Relaxed structures: Mo4SeTe7

One point defect at a time was put into Mo4SeTe7: Mo vacancy (site 1 of 4); Te vacancy (site 6 of 7); Te vacancy (site 7 of 7). The perfect cell has 24 atoms. Its lattice was held, and the atoms relaxed.

A neutral Mo vacancy (site 1 of 4) in Mo4SeTe7 (Pm), 24-atom cell, relaxed in rev-vdW-DF2 (VASP):
23
Lattice="-6.0664 -3.5048 -0.0019 6.0664 -3.5048 0.0019 0.0045 3.5048 13.9801" pbc="T T T"
Te -0.992 -5.249 1.617
Te -0.992 -1.761 1.617
Se -4.035 -3.505 1.829
Se 2.048 -3.505 1.823
Mo 0.067 -3.505 3.433
Mo -3.057 -1.753 3.428
Mo 3.009 -1.752 3.429
Mo 0.048 0 3.436
Te -1.005 -1.758 5.233
Te 5.061 -1.747 5.235
Te 2.053 -3.505 5.309
Te 2.041 0 5.297
Te -0.259 0 8.545
Te -0.074 -3.505 8.633
Te -3.178 -1.902 8.839
Te 2.889 -1.603 8.841
Mo -0.964 -1.74 10.511
Mo -4.166 0 10.46
Mo -0.964 1.74 10.511
Te 0.378 0 12.113
Te -0.034 -3.505 12.35
Te 3.108 -1.943 12.389
Te -2.959 -1.561 12.387

A neutral Te vacancy (site 6 of 7) in Mo4SeTe7 (Pm), 24-atom cell, relaxed in rev-vdW-DF2 (VASP):
23
Lattice="-6.0664 -3.5048 -0.0019 6.0664 -3.5048 0.0019 0.0045 3.5048 13.9801" pbc="T T T"
Te -1.025 -1.752 1.595
Te -0.967 -5.257 1.664
Se -4.068 -3.467 1.857
Se 1.998 -3.543 1.859
Mo 0.002 -3.419 3.444
Mo -3.005 -1.752 3.441
Mo 2.992 -1.752 3.439
Mo 0.002 -0.085 3.444
Te 5.049 -1.752 5.233
Te 2.031 -3.497 5.299
Te 2.031 -0.008 5.299
Te 0 -3.5 8.666
Te -3.017 -1.752 8.661
Te 3.042 -1.752 8.665
Te 0 -0.005 8.666
Mo -1.007 -1.752 10.502
Mo -4.036 -0.002 10.482
Mo 2.031 0.002 10.484
Mo -1.007 1.752 10.493
Te 0.014 -3.507 12.317
Te -3.036 -1.752 12.325
Te 3.03 -1.752 12.318
Te 0.014 0.002 12.317

A neutral Te vacancy (site 7 of 7) in Mo4SeTe7 (Pm), 24-atom cell, relaxed in rev-vdW-DF2 (VASP):
23
Lattice="-6.0664 -3.5048 -0.0019 6.0664 -3.5048 0.0019 0.0045 3.5048 13.9801" pbc="T T T"
Te -1.018 -5.257 1.62
Se -4.046 -3.515 1.81
Se 2.02 -3.494 1.812
Mo 0.01 -3.424 3.407
Mo -3.015 -1.752 3.401
Mo 2.986 -1.752 3.403
Mo 0.01 -0.08 3.407
Te 2.005 -3.535 5.245
Te -1.029 -1.752 5.242
Te 5.082 -1.752 5.176
Te 2.005 0.03 5.245
Te 0.008 -3.502 8.707
Te -3.023 -1.752 8.71
Te 3.041 -1.752 8.703
Te 0.008 -0.003 8.707
Mo -1.003 -1.752 10.541
Mo -4.034 0.003 10.532
Mo 2.032 -0.003 10.534
Mo -1.006 1.752 10.529
Te 0.01 -3.512 12.361
Te -3.032 -1.752 12.363
Te 3.043 -1.752 12.371
Te 0.01 0.008 12.361
